Crystal record: MoPt3SSe4Te3 (Pm)

MoPt3SSe4Te3 was built from Mo4SSe4Te3 (Pm; itself made from MoTe2 by substitution) by replacing 75% of the Mo by Pt in an ordered pattern.

VASP relaxed the cell in rev-vdW-DF2, with PBE PAW potentials (S, Se, Mo_sv, Te, Pt), a 450 eV cutoff, Gaussian smearing of 0.1 eV.

Computing times, on virtual CPUs of a shared server
Method | k-points | One run
rev-vdW-DF2 (VASP) | 5×9×2 | 2.8 min on 8 CPUs
HSE06 (VASP) | 3×5×1 | 8.4 min on 8 CPUs
One run is the wall time to compute the 12-atom cell from scratch, at fixed geometry with those k-points, plus any analysis of its bands, orbitals and charges, which differs between methods.

A machine-learned potential finds that this structure, once disturbed, distorts and gains at least 96 meV per atom. The density of states is a broadened average over interpolated bands, and can be 20% or more from the value at the Fermi level itself. The formation energy's elemental references include the S8 molecule.

The crystal is monoclinic (Pm). Its primitive cell in fractional coordinates:
a, b, c = 6.343, 3.493, 12.071 Å; α, β, γ = 90°, 88.91°, 90°
S 0.3291 0 0.6217
Se 0.1474 0.5 0.388
Se 0.3312 0 0.8897
Se 0.6456 0 0.3897
Se 0.8665 0.5 0.8571
Pt 0.3349 0 0.2593
Pt 0.8283 0.5 0.2631
Pt 0.6226 0 0.7427
Mo 0.2139 0.5 0.7478
Te 0.1525 0.5 0.1172
Te 0.8631 0.5 0.6087
Te 0.6649 0 0.115

Property | rev-vdW-DF2
Formation energy (eV/atom) | −0.134
Volume per atom (Å³) | 22.28
Density of states within 0.4 eV of E_F (states/eV per atom) | 0.62

It has no band gap in rev-vdW-DF2.